Relaxed structures from a DFT study of C on F's site in MgF2 (P42/mnm)

They can include metastable forms and reference structures, such as a clean host or a free molecule. Learned potentials proposed many of the starting structures, and made any amorphous part.

A periodic cell (CF127Mg64, charge -3), relaxed in r2SCAN:
192
Lattice="-9.2388 -9.2388 0 9.2388 -9.2388 0 0 -9.2388 12.1788" pbc="T T T"
F -1.857 -14.674 0.011
Mg 0.158 -14.136 0.014
Mg -4.406 -13.986 0.003
Mg 4.577 -13.893 0.008
F -3.256 -12.37 0.008
F 1.394 -12.392 0.011
F -5.988 -10.675 0.009
F -1.392 -10.586 0.006
F 3.261 -10.605 0.007
Mg -4.688 -9.19 0.007
Mg 0.026 -9.22 0.006
Mg 4.744 -9.173 0.003
Mg 9.135 -9.156 0.011
F -3.235 -7.828 0.009
F 1.412 -7.805 0.005
F 6.176 -7.804 0.006
F -5.992 -6.073 0.01
F -1.372 -6.054 0.01
F 3.264 -6.02 0.009
Mg 0.014 -4.639 0.009
F -3.22 -3.251 0.007
F 1.413 -3.261 0.009
F -1.347 -1.525 0.013
Mg -1.802 -16.163 1.368
Mg 1.932 -16.16 1.404
F -5.503 -12.988 1.516
F 3.73 -12.925 1.541
Mg -6.899 -11.577 1.514
Mg 6.952 -11.559 1.542
Mg -2.29 -11.541 1.516
Mg 2.313 -11.546 1.528
F -8.307 -10.202 1.546
F 5.548 -10.172 1.538
F -3.696 -10.095 1.532
F 0.944 -10.094 1.529
F -5.634 -8.35 1.525
F -0.904 -8.318 1.536
F 3.74 -8.321 1.516
Mg -2.318 -6.933 1.532
Mg 2.366 -6.916 1.526
F -3.672 -5.513 1.528
F 0.932 -5.542 1.538
F -0.92 -3.775 1.535
F -3.711 -14.837 1.633
F -0.862 -12.869 1.592
F -1.269 -18.001 1.786
F 1.269 -14.343 1.798
Mg -4.586 -13.886 3.041
Mg 4.593 -13.891 3.038
Mg -4.668 -9.194 3.026
Mg 4.678 -9.202 3.037
F 1.41 -7.823 3.045
Mg 0.011 -18.559 3.062
F 1.344 -17.093 3.134
F -3.259 -17.034 3.134
F 3.3 -15.33 3.093
F -1.281 -15.245 3.083
Mg 0.033 -13.735 3.09
F -7.823 -12.484 3.056
F 6.001 -12.481 3.065
F -3.222 -12.429 3.054
F 1.352 -12.247 3.15
F 7.938 -10.842 3.139
F -5.994 -10.668 3.053
F -1.389 -10.608 3.061
F 3.268 -10.606 3.056
Mg 0.024 -9.233 3.054
F -3.232 -7.819 3.063
F -1.377 -6.044 3.059
F 3.215 -6.019 3.085
Mg 0.009 -4.63 3.055
Mg -2.281 -16.163 4.527
Mg 2.318 -16.155 4.541
F 0.946 -19.404 4.607
F -0.926 -17.616 4.597
F 3.697 -17.59 4.6
F -3.667 -14.734 4.604
F 0.964 -14.7 4.604
F 5.567 -14.739 4.584
F -5.524 -12.969 4.57
F 8.311 -13.013 4.602
F -0.925 -12.925 4.622
F 3.71 -12.947 4.581
Mg -6.905 -11.561 4.56
Mg 6.92 -11.592 4.595
Mg -2.318 -11.525 4.558
Mg 2.361 -11.487 4.597
F 5.554 -10.154 4.585
F -3.697 -10.114 4.553
F 0.957 -10.076 4.606
F 3.695 -8.356 4.59
F -0.908 -8.327 4.569
Mg -2.303 -6.922 4.591
Mg 2.321 -6.94 4.583
F 0.93 -5.529 4.575
F 1.416 -21.675 6.085
F -1.39 -19.888 6.11
Mg -4.588 -18.465 6.096
Mg 0.003 -18.466 6.087
F -3.211 -17.058 6.096
F 6.027 -17.058 6.099
F 1.388 -17.046 6.085
F -5.994 -15.272 6.093
F -1.363 -15.28 6.085
F 3.244 -15.27 6.096
Mg -9.217 -13.861 6.1
Mg -4.615 -13.862 6.098
Mg 0.025 -13.862 6.096
Mg 4.625 -13.861 6.096
F -3.242 -12.439 6.073
F 1.417 -12.436 6.108
F 5.995 -12.432 6.117
F -5.966 -10.653 6.067
F -1.391 -10.651 6.082
F 3.273 -10.648 6.124
Mg -4.589 -9.229 6.097
Mg 0 -9.226 6.106
F 1.389 -7.809 6.1
F -1.364 -6.043 6.115
F -0.928 -22.169 7.575
Mg -2.316 -20.764 7.634
Mg 2.361 -20.726 7.596
F -3.694 -19.349 7.637
F 0.958 -19.315 7.583
F -5.536 -17.582 7.59
F -0.905 -17.567 7.626
F 3.687 -17.605 7.601
Mg -6.922 -16.154 7.644
Mg -2.298 -16.162 7.607
Mg 2.323 -16.181 7.606
F 0.93 -14.771 7.619
F -8.274 -14.699 7.589
F -3.672 -14.744 7.606
F 5.575 -14.726 7.588
F -5.53 -12.951 7.614
F -0.927 -13.018 7.592
F 3.717 -12.963 7.621
Mg -2.319 -11.596 7.597
Mg 2.335 -11.56 7.632
F -3.69 -10.166 7.604
F 0.946 -10.167 7.581
F -0.926 -8.379 7.599
Mg 6.954 -16.161 7.68
F 1.346 -21.481 9.041
F -7.89 -17.1 9.044
F 5.968 -17.048 9.04
F -1.295 -10.854 9.049
Mg 0.035 -22.976 9.108
F -3.224 -21.658 9.136
F 3.27 -19.851 9.139
F -1.386 -19.847 9.132
Mg 0.029 -18.474 9.14
F -3.228 -17.055 9.133
F 1.412 -17.062 9.147
F -5.939 -15.336 9.099
F -1.377 -15.28 9.138
F 3.212 -15.252 9.101
F 7.972 -15.256 9.125
Mg 0.012 -13.869 9.141
F -3.23 -12.488 9.129
F 1.415 -12.481 9.135
F 3.245 -10.661 9.137
Mg 0.014 -9.328 9.131
Mg -4.663 -18.43 9.166
Mg 4.678 -18.447 9.153
Mg -4.639 -13.896 9.156
Mg 4.651 -13.879 9.15
F 1.285 -23.567 10.396
F 7.965 -18.033 10.412
F -0.861 -22.11 10.605
F 5.509 -14.815 10.559
F 0.934 -10.205 10.649
F 3.733 -22.169 10.65
Mg -2.29 -20.783 10.676
Mg 2.312 -20.794 10.665
F 5.546 -19.419 10.655
F -3.695 -19.334 10.661
F 0.946 -19.337 10.667
F -5.629 -17.585 10.666
F -0.901 -17.557 10.656
F 3.738 -17.563 10.674
Mg -2.316 -16.172 10.665
Mg 2.372 -16.152 10.663
F -3.675 -14.758 10.669
F 0.934 -14.781 10.66
F -0.917 -13.014 10.663
F 3.729 -12.975 10.674
Mg -2.281 -11.556 10.652
Mg 2.338 -11.574 10.68
Mg -7.295 -16.154 10.77
Mg 7.58 -16.182 10.876
C 0.296 -25.584 12.17

A periodic cell (CF127Mg64, charge -1, atomic moments summing to 0.9 μB), relaxed in r2SCAN:
192
Lattice="-9.2388 -9.2388 0 9.2388 -9.2388 0 0 -9.2388 12.1788" pbc="T T T"
F -1.418 -15.271 -0.001
Mg 0.034 -13.916 -0.001
F -3.23 -12.465 -0.001
F -6.031 -10.656 -0.001
F 3.202 -10.636 -0.001
Mg 9.112 -9.363 -0.001
Mg 4.607 -9.25 -0.001
F -3.21 -7.841 -0.001
F 1.394 -7.844 -0.001
F -1.396 -6.035 -0.001
Mg -0.011 -4.63 -0.001
Mg 4.614 -4.624 -0.001
F 1.415 -3.275 -0.001
F -3.21 -3.209 -0.001
F -1.478 -1.477 -0.001
Mg -2.324 -16.19 1.52
Mg 2.36 -16.116 1.471
F -3.718 -14.772 1.524
F -5.534 -12.957 1.525
F -0.923 -12.952 1.512
F 3.739 -12.905 1.54
Mg -6.951 -11.561 1.52
Mg -2.316 -11.554 1.513
Mg 2.3 -11.554 1.526
F -3.712 -10.158 1.513
F 5.505 -10.161 1.532
F 0.904 -10.146 1.526
F -0.909 -8.333 1.526
F 3.69 -8.338 1.524
Mg -2.314 -6.936 1.526
Mg 2.303 -6.934 1.522
F -3.664 -5.497 1.541
F 0.9 -5.546 1.525
F -0.922 -3.732 1.532
F -1.113 -17.706 1.6
F 0.963 -14.669 1.579
Mg 6.919 -11.557 1.554
F -8.463 -10.345 1.597
F -5.437 -8.28 1.575
Mg -0.003 -18.479 3.016
F -1.405 -15.261 3.038
Mg -4.625 -13.863 3.044
Mg 4.62 -13.858 3.047
Mg -0.01 -13.845 3.046
F -3.225 -12.462 3.043
F -6.022 -10.644 3.039
F -1.402 -10.641 3.042
Mg -4.608 -9.246 3.044
Mg 4.608 -9.239 3.048
F 1.395 -7.842 3.05
F 3.213 -6.026 3.05
Mg -0.002 -4.628 3.048
F 1.398 -17.077 3.066
F -3.28 -17.047 3.067
F 3.236 -15.243 3.063
F -7.81 -12.516 3.067
F 6.011 -12.466 3.071
F 1.383 -12.429 3.066
F 7.813 -10.666 3.094
F 3.206 -10.631 3.054
Mg -0.003 -9.242 3.051
F -3.193 -7.853 3.065
F -1.391 -6.032 3.055
Mg 2.303 -16.173 4.548
F 0.903 -19.399 4.568
F -0.924 -17.573 4.568
F 3.717 -17.569 4.571
Mg -2.313 -16.171 4.557
F -3.712 -14.764 4.569
F 0.908 -14.759 4.572
F 5.534 -14.769 4.575
F 8.323 -12.962 4.577
F -5.528 -12.95 4.57
F -0.919 -12.947 4.572
F 3.708 -12.944 4.575
Mg -6.934 -11.55 4.557
Mg -2.314 -11.551 4.558
Mg 6.92 -11.556 4.585
Mg 2.308 -11.544 4.575
F -3.71 -10.155 4.571
F 5.515 -10.154 4.576
F 0.907 -10.146 4.577
F -0.908 -8.332 4.577
F 3.694 -8.336 4.575
Mg -2.306 -6.931 4.575
Mg 2.304 -6.934 4.574
F 0.903 -5.542 4.575
F -1.406 -19.882 6.1
Mg -0.005 -18.48 6.073
Mg 4.614 -18.476 6.085
F -3.223 -17.078 6.084
F 1.395 -17.081 6.083
F -6.023 -15.261 6.093
F -1.401 -15.261 6.079
F 3.216 -15.261 6.084
F 7.839 -15.262 6.097
Mg -4.625 -13.862 6.088
Mg 0 -13.862 6.085
Mg 4.614 -13.863 6.089
F -7.843 -12.459 6.084
F -3.225 -12.462 6.076
F 1.398 -12.46 6.093
F 6.013 -12.463 6.101
F -6.023 -10.639 6.08
F -1.405 -10.643 6.077
F 3.217 -10.64 6.098
Mg -0.002 -9.241 6.104
Mg 4.614 -9.237 6.092
F -3.221 -7.841 6.093
F 1.396 -7.841 6.093
Mg 0 -4.624 6.091
F -0.919 -22.186 7.605
Mg -2.315 -20.79 7.619
Mg 2.307 -20.781 7.601
F -3.709 -19.394 7.605
F 0.905 -19.384 7.599
F -5.522 -17.569 7.605
F -0.91 -17.57 7.599
F 3.694 -17.575 7.601
Mg -6.935 -16.172 7.628
Mg -2.307 -16.168 7.602
Mg 2.303 -16.173 7.602
Mg 6.927 -16.172 7.619
F -8.331 -14.759 7.605
F -3.705 -14.767 7.601
F 0.902 -14.782 7.602
F 5.527 -14.766 7.606
F -0.916 -12.962 7.6
F 3.711 -12.951 7.607
F -5.532 -12.943 7.601
Mg -2.317 -11.555 7.592
Mg 2.306 -11.551 7.62
F -3.724 -10.154 7.6
F 0.905 -10.16 7.609
F -0.922 -8.335 7.608
Mg -0.01 -23.084 9.131
F -3.225 -21.701 9.134
F 1.382 -21.667 9.11
F -1.402 -19.881 9.135
F 3.206 -19.869 9.122
Mg -4.608 -18.485 9.132
Mg -0.004 -18.479 9.126
Mg 4.609 -18.478 9.129
F -7.839 -17.077 9.11
F -3.194 -17.09 9.112
F 1.394 -17.081 9.126
F 5.959 -17.047 9.109
F -1.392 -15.27 9.122
F 3.213 -15.265 9.127
F 7.834 -15.262 9.138
F -6.002 -15.242 9.114
Mg -4.619 -13.855 9.129
Mg -0.001 -13.867 9.129
Mg 4.615 -13.864 9.133
F -3.228 -12.464 9.106
F 1.429 -12.516 9.11
F -1.424 -10.666 9.083
F 3.217 -10.643 9.139
Mg -0.001 -9.241 9.161
F 0.963 -23.908 10.597
F 3.738 -22.143 10.636
F 0.904 -19.384 10.65
F 5.505 -19.4 10.644
F 8.127 -17.706 10.577
F -5.436 -17.517 10.601
F -3.664 -14.734 10.635
F -0.922 -12.971 10.645
Mg -2.318 -11.556 10.623
F 0.777 -10.345 10.58
F -0.923 -22.191 10.665
Mg -2.316 -20.793 10.664
Mg 2.299 -20.792 10.651
F -3.711 -19.397 10.663
F -0.909 -17.571 10.651
F 3.69 -17.577 10.652
Mg -2.315 -16.174 10.651
Mg 2.303 -16.174 10.654
Mg 6.915 -16.191 10.656
Mg -6.878 -16.115 10.704
F 0.9 -14.785 10.652
F 5.521 -14.772 10.652
F 3.706 -12.957 10.652
Mg 2.288 -11.562 10.657
C 1.297 -26.399 12.177
F 1.394 -21.686 12.177
F -1.401 -19.877 12.178
Mg -0.005 -18.481 12.178
Mg -4.673 -18.444 12.177
F 5.962 -17.064 12.177
F 3.213 -15.265 12.177
F -5.89 -15.137 12.177
Mg -4.566 -13.804 12.178

A periodic cell (CF127Mg64, charge +1, atomic moments summing to 1.2 μB), relaxed in r2SCAN:
192
Lattice="-9.2388 -9.2388 0 9.2388 -9.2388 0 0 -9.2388 12.1788" pbc="T T T"
F 1.381 -12.538 0.019
F 6.006 -12.466 0.012
F 7.794 -10.68 0
F -6.001 -10.647 0.003
Mg 9.106 -9.302 0.011
F -3.22 -7.85 -0.001
F 1.386 -7.855 0.004
F -5.959 -6.045 0.036
F -1.412 -6.022 0.004
F 3.21 -6.024 0.005
Mg -0.008 -4.619 0.005
F 1.38 -3.198 0.001
C 1.024 -16.58 0.22
F 0.8 -15.364 1.017
Mg -2.373 -16.179 1.511
F -3.721 -14.763 1.52
F -0.836 -13.058 1.515
F 3.699 -12.972 1.528
F -5.527 -12.941 1.52
Mg -2.277 -11.599 1.517
Mg 2.299 -11.565 1.517
Mg 6.918 -11.551 1.536
Mg -6.931 -11.545 1.518
F -3.656 -10.203 1.522
F 0.892 -10.19 1.521
F 5.508 -10.161 1.524
F -8.323 -10.107 1.498
F -5.424 -8.437 1.529
F -0.923 -8.36 1.519
F 3.689 -8.348 1.519
Mg -2.301 -6.941 1.524
Mg 2.297 -6.937 1.52
F -3.738 -5.554 1.547
F 0.904 -5.53 1.518
F -0.925 -3.711 1.521
F -1.006 -17.61 1.555
Mg 2.68 -16.222 1.659
Mg 0.018 -18.457 3.048
F 1.47 -17.035 3.029
F -1.374 -15.267 3.013
Mg -4.632 -13.861 3.043
F 1.386 -12.551 3.019
F -3.178 -12.494 3.047
F -7.849 -12.442 3.032
F -1.375 -10.703 3.048
F 3.195 -10.669 3.042
F -6.006 -10.647 3.041
F 7.858 -10.632 3.038
Mg -0.005 -9.257 3.042
Mg 4.597 -9.248 3.044
F -3.217 -7.858 3.042
F 1.386 -7.854 3.035
F -1.405 -6.024 3.04
F 3.214 -6.024 3.034
Mg -0.005 -4.616 3.033
F -3.25 -17.066 3.051
F 3.227 -15.183 3.127
Mg 4.655 -13.812 3.075
F 6.024 -12.441 3.051
Mg -4.554 -9.315 3.069
Mg -0.12 -13.789 3.184
F 3.72 -17.561 4.54
F 8.324 -12.94 4.547
Mg 2.3 -6.933 4.55
F 0.907 -5.528 4.545
F 0.922 -19.362 4.56
F -0.892 -17.544 4.556
Mg -2.323 -16.18 4.57
Mg 2.305 -16.165 4.624
F -3.7 -14.763 4.556
F 0.878 -14.768 4.566
F 5.534 -14.763 4.574
F -5.528 -12.94 4.556
F 3.711 -12.936 4.579
Mg 2.302 -11.562 4.576
Mg -6.935 -11.546 4.562
Mg -2.327 -11.542 4.597
Mg 6.939 -11.528 4.567
F -3.702 -10.161 4.597
F 0.896 -10.181 4.559
F 5.521 -10.146 4.558
F -0.923 -8.348 4.555
F 3.69 -8.341 4.56
Mg -2.309 -6.932 4.566
F -0.943 -12.931 4.664
F 1.392 -21.691 6.074
F -1.406 -19.857 6.081
F 3.212 -19.865 6.075
Mg -0.005 -18.471 6.094
Mg 4.608 -18.468 6.101
F -3.23 -17.082 6.088
F 1.393 -17.069 6.107
F 6.011 -17.078 6.082
F -6.022 -15.258 6.064
F -1.401 -15.265 6.085
F 3.209 -15.249 6.112
Mg -4.623 -13.857 6.081
Mg 4.621 -13.851 6.101
F -3.233 -12.451 6.106
F 1.391 -12.473 6.094
F 6.01 -12.445 6.074
F -1.408 -10.632 6.105
F 3.203 -10.64 6.091
Mg -0.006 -9.244 6.086
Mg 4.604 -9.241 6.083
F 1.388 -7.846 6.067
F -1.4 -6.023 6.08
Mg -0.008 -4.615 6.053
Mg -0.004 -13.872 6.151
F -0.93 -22.181 7.563
Mg -2.327 -20.775 7.594
Mg 2.305 -20.78 7.595
F -3.729 -19.379 7.608
F 0.906 -19.383 7.608
F -5.551 -17.563 7.604
F -0.919 -17.563 7.613
F 3.692 -17.571 7.615
Mg -6.943 -16.166 7.573
Mg -2.322 -16.171 7.613
Mg 2.304 -16.171 7.641
Mg 6.922 -16.17 7.6
F -8.336 -14.769 7.57
F -3.706 -14.763 7.598
F 0.907 -14.772 7.644
F 5.525 -14.766 7.614
F -5.535 -12.942 7.599
F -0.918 -12.949 7.639
F 3.694 -12.944 7.613
Mg -2.311 -11.539 7.623
Mg 2.299 -11.545 7.619
F -3.72 -10.149 7.615
F 0.908 -10.138 7.62
F -0.908 -8.323 7.61
Mg -0.02 -23.088 9.048
F -3.244 -21.688 9.112
F 1.383 -21.694 9.106
F -1.417 -19.87 9.112
F 3.21 -19.892 9.133
Mg -4.646 -18.463 9.123
Mg -0.009 -18.485 9.132
Mg 4.601 -18.489 9.135
F -3.247 -17.07 9.14
F 1.388 -17.087 9.15
F 5.992 -17.083 9.111
F -7.838 -17.046 9.143
F -1.405 -15.262 9.136
F 3.21 -15.26 9.149
F 7.834 -15.266 9.131
F -5.995 -15.243 9.075
Mg 4.601 -13.854 9.13
Mg -4.608 -13.845 9.112
F -3.229 -12.454 9.133
F 1.38 -12.44 9.15
F 3.201 -10.622 9.142
Mg -0.002 -9.224 9.135
Mg -0.009 -13.857 9.159
F -1.392 -10.641 9.153
F 0.929 -23.928 10.577
F -0.948 -22.163 10.553
Mg -2.335 -20.776 10.62
Mg 2.293 -20.813 10.64
F -3.711 -19.386 10.625
Mg 6.87 -16.182 10.626
Mg -6.865 -16.08 10.582
F 5.5 -14.77 10.645
Mg -2.335 -11.566 10.649
F 3.688 -22.221 10.658
F 0.894 -19.419 10.659
F 5.51 -19.403 10.658
F -5.564 -17.564 10.698
F -0.925 -17.586 10.662
F 3.69 -17.583 10.659
F 8.261 -17.598 10.652
Mg -2.31 -16.171 10.652
Mg 2.299 -16.175 10.666
F -3.716 -14.768 10.65
F 0.904 -14.769 10.671
F -0.928 -12.953 10.67
F 3.698 -12.936 10.658
Mg 2.298 -11.533 10.661
F 0.921 -10.078 10.707
Mg -0.109 -23.047 12.024
F -1.476 -24.469 12.137
F -3.188 -21.727 12.167
F -1.382 -19.935 12.17
F 3.195 -19.916 12.171
Mg -4.561 -18.539 12.162
Mg -0.005 -18.497 12.175
Mg 4.59 -18.501 12.176
F 5.988 -17.092 12.168
Mg 4.603 -13.859 12.171
Mg -4.593 -13.847 12.177

A periodic cell (CF127Mg64, charge +3), relaxed in r2SCAN:
192
Lattice="-9.2388 -9.2388 0 9.2388 -9.2388 0 0 -9.2388 12.1788" pbc="T T T"
F -1.36 -15.272 0.016
F 7.797 -10.684 0.011
F -5.906 -6.094 0.031
F -3.469 -7.692 0.168
C 1.104 -16.545 1.278
F 0.901 -15.234 1.423
F -0.848 -17.529 1.522
Mg -2.381 -16.153 1.508
F -3.704 -14.751 1.507
F -5.536 -12.968 1.51
F -0.833 -13.049 1.508
F 3.675 -12.982 1.505
Mg -6.949 -11.612 1.505
Mg -2.278 -11.605 1.506
Mg 6.869 -11.601 1.5
Mg 2.287 -11.548 1.505
F -3.653 -10.179 1.507
F 0.888 -10.186 1.502
F 5.509 -10.172 1.507
F -8.337 -10.125 1.511
F -5.627 -8.603 1.493
F -0.944 -8.398 1.502
F 3.696 -8.354 1.507
Mg -4.93 -6.896 1.51
Mg -2.112 -6.897 1.501
Mg 2.298 -6.945 1.506
F 0.863 -5.555 1.506
F -3.7 -5.445 1.497
F -0.97 -3.764 1.505
F 1.342 -16.938 2.541
F -3.483 -7.69 2.824
F -3.188 -17.109 3.02
F -1.336 -15.277 2.996
F 3.36 -15.309 2.996
Mg -4.629 -13.871 3.031
F -3.193 -12.478 3.037
F 1.394 -12.533 3.016
F -7.899 -12.44 3.025
F 5.993 -12.44 3.048
F -6.034 -10.725 3.032
F -1.368 -10.71 3.03
F 3.207 -10.693 3.035
F 7.775 -10.719 3.009
Mg 0.004 -9.27 3.035
Mg 4.599 -9.256 3.03
F 1.371 -7.852 3.021
F 3.216 -6.034 3.014
Mg -0.008 -4.627 3.036
Mg -0.118 -18.678 3.056
Mg 4.585 -13.701 3.116
Mg -4.625 -9.423 3.053
F -1.424 -6.038 3.064
Mg -0.113 -13.755 3.178
F 0.964 -19.336 4.508
F -0.833 -17.553 4.474
F 3.664 -17.581 4.464
Mg -2.305 -16.187 4.549
F -3.673 -14.768 4.527
F 0.948 -14.79 4.491
F -5.53 -12.962 4.54
F 8.294 -12.971 4.544
F 5.524 -10.161 4.543
F -1.005 -8.354 4.497
F 3.698 -8.348 4.54
Mg 2.309 -6.936 4.532
F 0.901 -5.536 4.538
F 5.498 -14.735 4.554
F 3.648 -12.963 4.621
Mg -6.942 -11.596 4.566
Mg 6.911 -11.561 4.587
Mg -2.321 -11.54 4.587
Mg 2.279 -11.534 4.583
F 0.882 -10.159 4.555
F -3.678 -10.113 4.566
Mg -2.343 -6.898 4.588
Mg 2.461 -16.039 4.651
F -0.938 -12.94 4.664
F -1.371 -19.858 6.044
F 1.438 -17.032 6.022
F -6.003 -15.271 6.042
F -1.363 -15.291 6.048
F -6.03 -10.634 6.046
F 1.373 -7.832 6.043
F 1.367 -21.692 6.07
Mg 4.598 -18.481 6.095
Mg 0.032 -18.45 6.08
F -3.204 -17.096 6.056
F 5.964 -17.051 6.056
Mg -4.61 -13.864 6.053
Mg 0.005 -13.878 6.139
Mg 4.642 -13.822 6.149
F 1.385 -12.476 6.084
F -3.238 -12.435 6.083
F 6.014 -12.442 6.088
F -1.406 -10.617 6.083
F 3.213 -10.644 6.082
Mg -0.023 -9.22 6.071
Mg 4.614 -9.244 6.065
F -1.408 -6.04 6.082
Mg -0.011 -4.636 6.06
F 3.272 -15.229 6.164
Mg -6.923 -16.175 7.542
F -0.922 -22.202 7.57
Mg -2.296 -20.772 7.593
Mg 2.3 -20.785 7.587
F -3.703 -19.377 7.588
F 0.922 -19.363 7.589
F -5.543 -17.574 7.59
F -0.906 -17.553 7.585
F 3.691 -17.573 7.597
Mg -2.316 -16.173 7.581
Mg 2.304 -16.179 7.65
Mg 6.92 -16.178 7.612
F -8.316 -14.784 7.574
F -3.682 -14.756 7.566
F 0.914 -14.783 7.62
F 5.555 -14.761 7.628
F -0.923 -12.951 7.619
F -5.535 -12.938 7.558
F 3.697 -12.943 7.641
Mg -2.298 -11.524 7.601
Mg 2.3 -11.542 7.606
F -3.705 -10.13 7.603
F 0.924 -10.117 7.598
F -0.908 -8.316 7.61
F -5.963 -15.232 9.041
Mg -4.593 -13.82 9.05
Mg 0.008 -23.124 9.056
F -3.234 -21.688 9.108
F 1.385 -21.718 9.111
F -1.401 -19.868 9.108
F 3.211 -19.882 9.11
Mg -4.638 -18.485 9.092
Mg -0.024 -18.467 9.118
Mg 4.608 -18.479 9.126
F -3.274 -17.054 9.129
F 1.372 -17.081 9.147
F 6.029 -17.094 9.137
F -1.419 -15.263 9.115
F 3.232 -15.279 9.148
F 7.875 -15.296 9.14
Mg -0.014 -13.862 9.133
Mg 4.623 -13.871 9.142
F -3.219 -12.434 9.112
F 1.361 -12.438 9.124
F -1.369 -10.606 9.147
F 3.208 -10.632 9.144
Mg 0.039 -9.206 9.116
F -7.798 -17.031 9.159
F -0.94 -22.191 10.531
Mg -6.782 -16.06 10.544
F 3.647 -22.202 10.578
Mg -2.321 -20.788 10.604
Mg 2.278 -20.775 10.61
F -3.679 -19.362 10.619
F 0.878 -19.404 10.634
F 5.529 -19.388 10.647
Mg 6.928 -16.185 10.643
Mg -2.351 -16.144 10.607
F 0.902 -14.768 10.648
F -3.749 -14.74 10.646
Mg 2.295 -11.588 10.629
Mg -2.314 -11.54 10.611
F 0.944 -24.049 10.708
F -5.572 -17.592 10.721
F -1.006 -17.597 10.681
F 3.697 -17.582 10.654
F 8.415 -17.532 10.717
Mg 2.301 -16.176 10.66
F 5.56 -14.768 10.666
F -0.935 -12.952 10.652
F 3.7 -12.968 10.651
F 0.976 -10.072 10.699
Mg -0.112 -23.004 12.02
Mg 4.586 -22.942 12.079
F 5.995 -21.67 12.135
Mg -4.62 -18.663 12.132
F -1.419 -15.275 12.121
F 1.392 -21.775 12.176
F -3.195 -21.718 12.156
F -6.021 -19.974 12.163
F -1.371 -19.951 12.159
F 3.208 -19.931 12.155
Mg 0 -18.511 12.15
Mg 4.599 -18.493 12.162
F 1.367 -17.092 12.171
F 6.049 -17.11 12.175
F 3.214 -15.274 12.177
Mg -0.006 -13.863 12.152
Mg 4.605 -13.87 12.162
F 1.342 -12.44 12.166
Mg -0.087 -9.375 12.156
